Relaxed structures from a DFT study of Si on Y's site in Y3Al5O12 (Ia-3d)

They can include metastable forms and reference structures, such as a clean host or a free molecule. Learned potentials proposed many of the starting structures, and made any amorphous part.

A periodic cell (Al20O48SiY11, charge -1), relaxed in DD-RSH-CAM:
80
Lattice="6.0052 6.0052 -6.0052 6.0052 6.0052 6.0052 6.0052 -6.0052 -6.0052" pbc="T T T"
O 11.426 0.708 -10.372
Al 10.574 0.005 -9.029
O 9.373 1.214 -8.45
O 13.271 2.402 -8.544
Al 11.985 3.025 -7.478
O 8.442 3.337 -7.237
O 7.812 -0.38 -6.584
O 6.597 -4.198 -6.425
O 11.401 1.785 -6.378
O 12.588 4.222 -6.353
Al 9.004 -1.532 -5.994
Al 6.027 -0.011 -6.006
Al 11.909 -0.028 -6.025
Y 8.992 1.491 -6.002
Al 9.008 4.502 -6.037
Y 15.045 4.546 -5.964
Al 6.009 6.009 -5.984
O 6.585 1.792 -5.684
O 7.786 5.651 -5.661
O 13.805 6.384 -5.404
O 10.182 -0.389 -5.344
O 8.441 -2.706 -4.774
O 14.419 2.65 -4.803
O 9.606 3.374 -4.822
Y 5.971 -3.094 -4.531
Al 6.007 2.987 -4.517
Y 11.995 3.006 -4.51
O 12.401 0.583 -4.277
O 6.374 -0.561 -4.219
O 11.611 5.468 -4.222
O 8.672 1.194 -3.621
O 15.378 4.8 -3.606
O 4.76 2.413 -3.393
O 7.22 3.368 -3.372
O 13.221 8.43 -3.386
O 9.282 7.197 -3.255
Al 9.065 -2.92 -2.98
Y 4.513 0.006 -3.023
Al 7.509 0.028 -3.014
Y 10.509 0.029 -3.008
Al 8.98 3.016 -3.012
Al 15.002 3.021 -3.017
Y 13.529 6.024 -3.02
Al 10.501 5.935 -2.937
O 4.825 -2.43 -2.659
O 10.825 2.365 -2.67
O 13.192 3.624 -2.673
Si 7.71 6.604 -2.608
O 8.639 -1.201 -2.44
O 2.618 1.21 -2.446
O 9.52 4.664 -2.32
O 6.369 0.577 -1.798
O 11.673 6.568 -1.783
O 5.419 5.336 -1.662
Y 6.018 3.091 -1.557
Al 11.995 3.019 -1.528
Y 12.039 9.046 -1.514
O 8.413 2.615 -1.206
O 3.517 3.338 -1.224
O 9.665 8.739 -1.169
O 7.883 6.517 -0.778
O 10.192 0.361 -0.662
O 4.227 -0.363 -0.618
O 11.45 4.193 -0.333
Y 2.928 1.464 -0.1
Y 9.022 4.504 -0.088
Al 5.995 0.032 -0.012
Al 9.021 1.503 -0.002
Al 9.083 7.57 0.005
O 5.399 1.822 0.342
O 6.639 4.253 0.357
O 11.432 10.225 0.369
O 10.214 6.368 0.576
O 9.569 2.695 1.176
Al 6.027 3.013 1.468
O 8.664 4.799 2.428
O 4.806 3.566 2.612
Al 9.012 2.996 2.98
Al 7.5 5.991 2.972
O 6.336 5.392 4.147

A periodic cell (Al20O48SiY11, charge +1), relaxed in DD-RSH-CAM:
80
Lattice="6.0052 6.0052 -6.0052 6.0052 6.0052 6.0052 6.0052 -6.0052 -6.0052" pbc="T T T"
O 11.549 0.728 -10.442
Al 10.68 0.075 -9.119
Al 9.023 2.97 -9.016
O 13.179 2.159 -8.485
O 9.45 1.184 -8.432
Al 11.953 2.97 -7.463
O 8.448 3.316 -7.241
O 7.793 -0.401 -6.591
O 6.608 -4.184 -6.48
O 12.566 4.193 -6.356
O 11.386 1.776 -6.31
Al 9.002 -1.549 -6.011
Y 8.994 1.474 -6.023
Al 8.992 4.488 -6.033
Y 15.046 4.519 -5.981
Al 11.978 5.989 -5.995
Al 12.004 0.045 -5.925
O 6.574 1.761 -5.699
O 7.783 5.644 -5.634
O 10.253 -0.41 -5.514
O 13.802 6.338 -5.387
O 8.416 -2.71 -4.778
O 14.454 2.694 -4.758
O 9.547 3.368 -4.787
Y 5.994 -3.091 -4.55
Al 5.986 2.954 -4.533
Y 11.97 3.05 -4.484
O 6.368 -0.612 -4.224
O 12.377 0.592 -4.201
O 11.521 5.417 -4.179
O 8.696 1.104 -3.624
O 15.498 4.821 -3.544
O 4.776 2.366 -3.384
O 7.205 3.302 -3.388
O 13.225 8.41 -3.388
O 9.063 7.139 -3.292
Al 8.911 2.894 -3.053
Y 10.51 -0.058 -2.992
Y 4.514 -0.031 -3.005
Al 7.498 -0.043 -3.021
Al 3.042 3.032 -2.998
Y 13.533 5.997 -2.997
Al 9.027 9.022 -2.986
Al 10.389 5.968 -2.937
O 4.834 -2.445 -2.666
O 10.735 2.558 -2.65
O 13.226 3.642 -2.663
O 8.6 -1.285 -2.431
O 2.637 1.204 -2.422
O 8.942 5.08 -2.267
Si 7.748 6.483 -2.264
O 6.186 5.747 -2.078
O 6.392 0.57 -1.792
O 11.594 6.543 -1.796
Y 6.076 2.898 -1.561
Al 11.998 3.055 -1.535
Y 12.036 9.009 -1.517
O 8.423 2.62 -1.215
O 3.623 3.364 -1.226
O 9.642 8.675 -1.182
O 10.179 0.346 -0.696
O 4.221 -0.386 -0.618
O 7.871 6.566 -0.576
O 11.369 4.209 -0.369
Y 2.917 1.451 -0.115
Al 9.01 1.479 -0.01
Y 8.994 4.478 0.045
Al 12.007 5.981 0
Al 9.146 7.596 0.106
O 6.587 4.256 0.298
O 5.415 1.772 0.365
O 11.416 10.2 0.357
O 10.222 6.346 0.629
O 9.566 2.643 1.193
Al 6.018 2.998 1.463
O 8.642 4.784 2.41
O 4.776 3.528 2.602
Al 7.509 5.991 3.016
O 6.335 5.362 4.161
Al 6.027 5.994 5.974
